Relaxed structures: TiS2

Sheets with different numbers of (0001) layers were taken from layered TiS2, stacked as in the bulk. Each sheet stands free in vacuum, and its atoms and in-plane lattice relaxed.

A sheet of TiS2 (P-3m1), 5 layers, relaxed in LDA (SIESTA):
15
Lattice="3.3274 0 0 -1.6637 2.8817 0 0 0 37.8983" pbc="T T F"
S 0 1.921 6.618
Ti 0 0 8.043
S 1.664 0.961 9.471
S 0 1.921 12.076
Ti 0 0 13.502
S 1.664 0.961 14.931
S 0 1.921 17.522
Ti 0 0 18.949
S 1.664 0.961 20.376
S 0 1.921 22.967
Ti 0 0 24.396
S 1.664 0.961 25.822
S 0 1.921 28.427
Ti 0 0 29.855
S 1.664 0.961 31.281
